Crystal record: Rb2GdAgCl6 (Fm-3m)

The starting structure is Materials Project mp-1111486.

Method
VASP relaxed the atoms and the lattice in PBE+U, with PBE PAW potentials (Cl, Rb_sv, Ag, Gd), a 520 eV cutoff, Gaussian smearing of 0.05 eV, U = 6 eV on Gd f and 4×4×4 k-points along the computed cell's own vectors. The spins are collinear and spin–orbit coupling is left out, so no moment has an orbital part. An atom's moment is the part within a sphere round it, so the atoms' moments needn't add up to the cell's. In a test, a search of spin orders like the one below ended with antiparallel spins for three in four known antiferromagnets, and with parallel ones for seven in eight ferromagnets.

Computing times, on virtual CPUs of a shared server
Method | k-points | Work | Runs | Total CPU time
PBE+U (VASP) | 4×4×4 | 1 cell of 10 atoms, relaxed | 6 | 8 h
A total includes any relaxation, mostly from another method's geometry, and further runs for band edges, spin states, other properties or references, whose cells and meshes can differ.

A machine-learned potential finds that the relaxed structure, once disturbed, distorts and gains about 12 meV per atom or more. The PBE+U formation energy is against the pure elements, each relaxed by the same method. It includes the fitted corrections of Wang et al. (2021) that the Materials Project uses: −0.614 eV for each Cl. In a test on known compounds, such values lay typically 0.05 eV per atom from measured enthalpies, and over 0.18 in one case of ten. It doesn't show whether the crystal is stable against other compounds.

Structure
The crystal is cubic (Fm-3m). Its 10-atom cell in fractional coordinates:
a, b, c = 7.649, 7.649, 7.649 Å; α, β, γ = 60°, 60°, 60°
Cl 0.7534 0.2466 0.2466
Cl 0.2466 0.2466 0.7534
Cl 0.2466 0.7534 0.7534
Cl 0.2466 0.7534 0.2466
Cl 0.7534 0.2466 0.7534
Cl 0.7534 0.7534 0.2466
Rb 0.75 0.75 0.75
Rb 0.25 0.25 0.25
Ag 0.5 0.5 0.5
Gd 0 0 0

Spin moments in μB, in the same order of atoms:
PBE+U: −0.01 −0.01 −0.01 −0.01 −0.01 −0.01 0.00 0.00 0.00 6.85

Results
Property | Method and value
Net spin moment of the 10-atom cell | PBE+U gives 7.00 μB
Formation energy | PBE+U gives −2.197 eV/atom
Volume | PBE+U gives 31.65 Å³ per atom

In PBE+U the state given has parallel spins, and a gap at the computed k-points. Its spins started with sizes of 7 μB on Gd. The crystal was first relaxed from a start with parallel spins, and two other patterns of signs were then tried at that geometry. The first state is the one given. The nearest other had antiparallel spins that cancel, and lay within 1 meV per atom of Gd of it, above or below. So small a difference leaves the true order open. The relaxation kept the symmetry of the atoms and their starting spins. Any distortions of under 0.02 Å were then averaged out.